Trigonal SrCaAu2Pb2 from first principles

This crystal was built from SrCaAu2Sn2 (P-3m1) by replacing Sn by Pb.

VASP relaxed the cell in r2SCAN, with PBE PAW potentials (Ca_sv, Sr_sv, Au, Pb_d), a 450 eV cutoff, Gaussian smearing of 0.1 eV. A copy was also relaxed with PBEsol (GPAW), the machine-learned potential PET-OMat-S and OFR2 (VASP).

Computing times, on virtual CPUs of a shared AMD EPYC server
Method | k-points | One run
r2SCAN (VASP) | 8×8×5 | not given
r2SCAN (GPAW) | 8×8×5 | 2.3 min on 8 CPUs
PBEsol (GPAW) | 8×8×5 | 3 min on 2 CPUs
TPSS (VASP) | 8×8×5 | not given
OFR2 (VASP) | 8×8×5 | not given
HSE06 (VASP) | 8×8×4 | not given
PET-OMat-S | n/a | under 1 s on 1 CPU
One run is the wall time to compute the 6-atom cell from scratch, at fixed geometry with those k-points, plus any analysis of its bands, orbitals and charges, which differs between methods. HSE06 (VASP) takes its exact exchange from every second k-point along each axis.

OFR2 is an orbital-free form of r2SCAN, made for metals, which takes the density's Laplacian in place of the kinetic energy density. The density of states is a broadened average over interpolated bands, and can be 20% or more from the value at the Fermi level itself.

Trigonal, P-3m1 (No. 164), with a = 4.926 Å, c = 7.646 Å
Ca 1b (0, 0, 1/2)
Sr 1a (0, 0, 0)
Pb 2d (2/3, 1/3, 0.278)
Au 2d (1/3, 2/3, 0.296)

At 0 K, PET-OMat-S finds no imaginary vibration in a supercell of 48 atoms.

Method | Formation energy (eV/atom) | Volume per atom (Å³) | Bulk modulus (GPa) | Density of states at E_F (states/eV per atom)
r2SCAN | −0.674 | 26.78 | n/a | 0.28
PBEsol | −0.613 | 25.89 | n/a | 0.30
PET-OMat-S | −0.571 | 27.47 | 39 | n/a
OFR2 | −0.618 | 25.92 | n/a | 0.29

It has no band gap in r2SCAN, and the states at the Fermi level are mainly Pb p and Au d. It has none in HSE06 either.